Relaxed structures: Zr3Ge2

The amount of Hf in Zr3Ge2 was varied, by putting it in place of one Zr atom (6-fold site) in cells of 20 and 10 atoms. In each cell the atoms and the lattice relaxed.

Zr3Ge2 (P4/mbm), relaxed in WC (Quantum ESPRESSO):
{"group": "P4/mbm", "cell": {"a": 7.168, "c": 3.696}, "sites": [["Ge", "4g", 0.1288, 0.3712, 0], ["Zr", "2a", 0, 0, 0], ["Zr", "4h", 0.1716, 0.6716, 0.5]]}

Zr3Ge2 (P4/mbm), relaxed in r2SCAN+SOC (our DFT code):
{"group": "P4/mbm", "cell": {"a": 7.214, "c": 3.744}, "sites": [["Ge", "4g", 0.1289, 0.3711, 0], ["Zr", "2a", 0, 0, 0], ["Zr", "4h", 0.1711, 0.6711, 0.5]]}

Zr3Ge2 (P4/mbm), relaxed in optB88-vdW (CP2K):
{"group": "P4/mbm", "cell": {"a": 7.257, "c": 3.754}, "sites": [["Ge", "4g", 0.1307, 0.3693, 0], ["Zr", "2a", 0, 0, 0], ["Zr", "4h", 0.1709, 0.6709, 0.5]]}

Hf substituting for Zr (6-fold site) in Zr3Ge2 (P4/mbm), 8.33% Hf, relaxed in r2SCAN (our DFT code):
{"group": "Imm2", "cell": {"a": 7.481, "b": 10.195, "c": 10.189}, "sites": [["Ge", "4c", 0.2485, 0.5, 0.8703], ["Ge", "4c", 0.2497, 0, 0.6288], ["Ge", "8e", 0.2494, 0.3713, 0.5004], ["Hf", "2b", 0, 0.5, 0.6705], ["Zr", "2a", 0, 0, 0.1715], ["Zr", "2a", 0, 0, 0.8295], ["Zr", "2b", 0, 0.5, 0.3286], ["Zr", "4d", 0, 0.171, 0.4996], ["Zr", "4d", 0, 0.3288, 0.0002], ["Zr", "8e", 0.2484, 0.2501, 0.7501]]}

Hf substituting for Zr (6-fold site) in Zr3Ge2 (P4/mbm), 8.33% Hf, relaxed in PBEsol (our DFT code):
{"group": "Imm2", "cell": {"a": 7.375, "b": 10.118, "c": 10.113}, "sites": [["Ge", "4c", 0.2488, 0.5, 0.8708], ["Ge", "4c", 0.2498, 0, 0.6286], ["Ge", "8e", 0.2495, 0.3716, 0.5003], ["Hf", "2b", 0, 0.5, 0.6712], ["Zr", "2a", 0, 0, 0.172], ["Zr", "2a", 0, 0, 0.8289], ["Zr", "2b", 0, 0.5, 0.3281], ["Zr", "4d", 0, 0.1716, 0.4996], ["Zr", "4d", 0, 0.3282, 0.0002], ["Zr", "8e", 0.2488, 0.2501, 0.7501]]}

Hf substituting for Zr (6-fold site) in Zr3Ge2 (P4/mbm), 8.33% Hf, relaxed in r2SCAN+SOC (our DFT code):
{"group": "Imm2", "cell": {"a": 7.479, "b": 10.194, "c": 10.188}, "sites": [["Ge", "4c", 0.2484, 0, 0.1298], ["Ge", "4c", 0.2497, 0.5, 0.3711], ["Ge", "8e", 0.2494, 0.1287, 0.4995], ["Hf", "2a", 0, 0, 0.3297], ["Zr", "2a", 0, 0, 0.6714], ["Zr", "2b", 0, 0.5, 0.1704], ["Zr", "2b", 0, 0.5, 0.8285], ["Zr", "4d", 0, 0.1712, 0.9998], ["Zr", "4d", 0, 0.3291, 0.5004], ["Zr", "8e", 0.2484, 0.2499, 0.2499]]}

Hf substituting for Zr (6-fold site) in Zr3Ge2 (P4/mbm), 8.33% Hf, relaxed in HSE06 (our DFT code):
{"group": "Imm2", "cell": {"a": 7.473, "b": 10.165, "c": 10.163}, "sites": [["Ge", "4c", 0.2492, 0.5, 0.8704], ["Ge", "4c", 0.2497, 0, 0.6291], ["Ge", "8e", 0.2498, 0.371, 0.5002], ["Hf", "2b", 0, 0.5, 0.6703], ["Zr", "2a", 0, 0, 0.1711], ["Zr", "2a", 0, 0, 0.8297], ["Zr", "2b", 0, 0.5, 0.3288], ["Zr", "4d", 0, 0.1708, 0.4998], ["Zr", "4d", 0, 0.3293, 0.0002], ["Zr", "8e", 0.2488, 0.25, 0.7501]]}

Hf substituting for Zr (6-fold site) in Zr3Ge2 (P4/mbm), 8.33% Hf, relaxed in optB88-vdW (CP2K):
{"group": "Imm2", "cell": {"a": 7.503, "b": 10.257, "c": 10.252}, "sites": [["Ge", "4c", 0.249, 0.5, 0.8687], ["Ge", "4c", 0.2498, 0, 0.6307], ["Ge", "8e", 0.2497, 0.3695, 0.5003], ["Hf", "2b", 0, 0.5, 0.6706], ["Zr", "2a", 0, 0, 0.1713], ["Zr", "2a", 0, 0, 0.8296], ["Zr", "2b", 0, 0.5, 0.3287], ["Zr", "4d", 0, 0.1709, 0.4997], ["Zr", "4d", 0, 0.329, 0.0002], ["Zr", "8e", 0.2487, 0.2501, 0.75]]}

Hf substituting for Zr (6-fold site) in Zr3Ge2 (P4/mbm), 16.7% Hf, relaxed in r2SCAN (our DFT code):
10
Lattice="0 0 3.7335 7.2026 -0.0038 0 -0.0038 7.2026 0" pbc="T T T"
Zr 0.002 0 0
Ge 4.529 0.926 0
Ge 0.93 2.681 0
Zr 3.599 3.602 0
Ge 6.281 4.529 0
Ge 2.658 6.262 0
Zr 2.367 1.23 1.867
Zr 5.972 2.368 1.867
Hf 1.228 4.831 1.867
Zr 4.829 5.966 1.867

Hf substituting for Zr (6-fold site) in Zr3Ge2 (P4/mbm), 16.7% Hf, relaxed in PBEsol (our DFT code):
10
Lattice="0 0 3.6805 7.1503 -0.0028 0 -0.0028 7.1503 0" pbc="T T T"
Zr 0.002 -0.001 0
Ge 4.494 0.918 0
Ge 0.921 2.661 0
Zr 3.573 3.576 0
Ge 6.235 4.495 0
Ge 2.644 6.221 0
Zr 2.346 1.226 1.84
Zr 5.924 2.347 1.84
Hf 1.224 4.801 1.84
Zr 4.799 5.919 1.84

Hf substituting for Zr (6-fold site) in Zr3Ge2 (P4/mbm), 16.7% Hf, relaxed in WC (Quantum ESPRESSO):
10
Lattice="0 0 3.6875 7.1584 -0.0031 0 -0.0031 7.1584 0" pbc="T T T"
Zr 0.002 0 0
Ge 4.501 0.92 0
Ge 0.923 2.663 0
Zr 3.577 3.58 0
Ge 6.24 4.501 0
Ge 2.646 6.227 0
Zr 2.349 1.226 1.844
Zr 5.931 2.35 1.844
Hf 1.225 4.806 1.844
Zr 4.804 5.927 1.844

Hf substituting for Zr (6-fold site) in Zr3Ge2 (P4/mbm), 16.7% Hf, relaxed in r2SCAN+SOC (our DFT code):
10
Lattice="0 0 3.7326 7.2007 -0.0046 0 -0.0046 7.2007 0" pbc="T T T"
Zr 0.002 0 0
Ge 4.527 0.925 0
Ge 0.93 2.681 0
Zr 3.598 3.6 0
Ge 6.279 4.528 0
Ge 2.656 6.259 0
Zr 2.366 1.229 1.866
Zr 5.969 2.367 1.866
Hf 1.227 4.83 1.866
Zr 4.827 5.964 1.866

Hf substituting for Zr (6-fold site) in Zr3Ge2 (P4/mbm), 16.7% Hf, relaxed in HSE06 (our DFT code):
10
Lattice="0 0 3.7315 7.1843 -0.0012 0 -0.0012 7.1843 0" pbc="T T T"
Zr 0.002 0 0
Ge 4.52 0.927 0
Ge 0.927 2.668 0
Zr 3.591 3.593 0
Ge 6.26 4.519 0
Ge 2.658 6.25 0
Zr 2.364 1.227 1.866
Zr 5.958 2.365 1.866
Hf 1.226 4.819 1.866
Zr 4.818 5.956 1.866

Hf substituting for Zr (6-fold site) in Zr3Ge2 (P4/mbm), 16.7% Hf, relaxed in optB88-vdW (CP2K):
10
Lattice="0 0 3.747 7.2471 -0.0041 0 -0.0041 7.2471 0" pbc="T T T"
Zr 0.002 0 0
Ge 4.571 0.945 0
Ge 0.948 2.682 0
Zr 3.621 3.623 0
Ge 6.303 4.569 0
Ge 2.663 6.289 0
Zr 2.383 1.236 1.874
Zr 6.009 2.383 1.874
Hf 1.236 4.861 1.874
Zr 4.858 6.005 1.874
